Ge2Sn2SeTe3 (P4/mmm)

Ge2Sn2SeTe3 was derived from Pb2Sn2SeTe3 (P4/mmm; itself made from PbSnTe2 by substitution) by replacing Pb by Ge.

How was it computed?
Structure relaxed by PBE in the program VASP. Relaxed separately: the machine-learned potential MACE-MPA-0.

Computing times, on virtual CPUs of a shared server
Method | k-points | One run
PBE (VASP) | 8×8×3 | 2.7 min on 2 CPUs
MACE-MPA-0 | n/a | under 1 s on 1 CPU
One run is the wall time to compute the 8-atom cell from scratch, at fixed geometry with those k-points, plus any analysis of its bands, orbitals and charges, which differs between methods.

A machine-learned potential finds that this structure, once disturbed, distorts and gains at least 26 meV per atom.

Where are the atoms?
Tetragonal, P4/mmm (No. 123), with a = 4.335 Å, c = 12.319 Å
Se 1b (0, 0, 1/2)
Sn 1c (1/2, 1/2, 0), 1d (1/2, 1/2, 1/2)
Te 1a (0, 0, 0), 2h (1/2, 1/2, 0.2503)
Ge 2g (0, 0, 0.2589)

Ge has 1 Se at 2.97 and 5 Te at 3.07 to 3.19 Å.

What does the calculation predict?
Property | Method and value
Formation energy (eV/atom) | PBE gives −0.177, MACE-MPA-0 gives −0.201
Volume per atom (Å³) | PBE gives 28.94, MACE-MPA-0 gives 28.68

It has no band gap in PBE.

What is known of its stability?
At 0 K, MACE-MPA-0 finds it unstable, with imaginary vibration at the zone centre (down to 99i cm⁻¹).